Relaxed structures: Mn2Fe2Pd3

In Mn2Fe2Pd3, a fraction x of the Pd atoms was replaced by Ni. Every composition used one cell of 7 atoms with 3 of these sites, and the atoms and the lattice relaxed.

Mn2Fe2NiPd2 (I4mm), spin-polarized, relaxed in r2SCAN:
{"group": "I4mm", "cell": {"a": 2.881, "c": 21.744}, "sites": [["Fe", "2a", 0, 0, 0.5704], ["Fe", "2a", 0, 0, 0.7085], ["Mn", "2a", 0, 0, 0.1435], ["Mn", "2a", 0, 0, 0.2751], ["Ni", "2a", 0, 0, 0.0138], ["Pd", "2a", 0, 0, 0.4389], ["Pd", "2a", 0, 0, 0.8497]]}

Mn2Fe2Ni2Pd (Imm2), spin-polarized, relaxed in r2SCAN (doubtful):
{"group": "Imm2", "cell": {"a": 2.685, "b": 3.646, "c": 18.257}, "sites": [["Fe", "2a", 0, 0, 0.2889], ["Fe", "2a", 0, 0, 0.4312], ["Mn", "2a", 0, 0, 0.7109], ["Mn", "2a", 0, 0, 0.8576], ["Ni", "2a", 0, 0, 0.1478], ["Ni", "2a", 0, 0, 0.9935], ["Pd", "2a", 0, 0, 0.5701]]}
